Crystal record: BaPbTiSnO6 (I-4)

This crystal was derived from SrTiO3 (I4/mcm) by replacing 50% of the Ti by Sn in an ordered pattern, then replacing 50% of the Sr by Ba in an ordered pattern, then replacing Sr by Pb.

How was it computed?
Structure relaxed by PBEsol in the program VASP. Also run on that structure: r2SCAN+rVV10 (VASP). Relaxed separately: the machine-learned potential MACE-MPA-0+D3(BJ).

Computing times, on virtual CPUs of a shared server
Method | k-points | One run
PBEsol (VASP) | 6×6×6 | 3.4 min on 1 CPU
r2SCAN+rVV10 (VASP) | 6×6×6 | 7.8 min on 2 CPUs
MACE-MPA-0+D3(BJ) | n/a | under 1 s on 1 CPU
One run is the wall time to compute the 10-atom cell from scratch, at fixed geometry with those k-points, plus any analysis of its bands, orbitals and charges, which differs between methods.

A machine-learned potential finds that this structure, once disturbed, distorts and gains at least 6 meV per atom. Spin-orbit coupling is left out of the properties listed below, though the crystal holds Pb.

What does the calculation predict?
Band gap (eV): PBEsol gives 2.92, r2SCAN+rVV10 gives 3.42
Formation energy (eV/atom): PBEsol gives −2.375, MACE-MPA-0+D3(BJ) gives −2.483
Volume per atom (Å³): PBEsol gives 13.01, MACE-MPA-0+D3(BJ) gives 13.24
Harmonic-mean electron mass (m_e): PBEsol gives 0.481

In PBEsol the gap is nearly direct; the valence edge is mainly O p; the conduction edge is mainly Ti d and Sn s.

What is known of its stability?
At 0 K, MACE-MPA-0+D3(BJ) finds it unstable, with imaginary vibration at the zone centre (down to 41i cm⁻¹).

Where are the atoms?
data_BaPbTiSnO6
_symmetry_space_group_name_H-M 'I-4'
_symmetry_Int_Tables_number 82
_cell_length_a 5.679
_cell_length_b 5.679
_cell_length_c 8.069
_cell_angle_alpha 90
_cell_angle_beta 90
_cell_angle_gamma 90
loop_
_atom_site_label
_atom_site_fract_x
_atom_site_fract_y
_atom_site_fract_z
O1 0.7231 0.2359 0.0053
O2 0 0 0.2564
Sn1 0 0 0
Ti1 0 0 0.5
Ba1 0 0.5 0.25
Pb1 0.5 0 0.25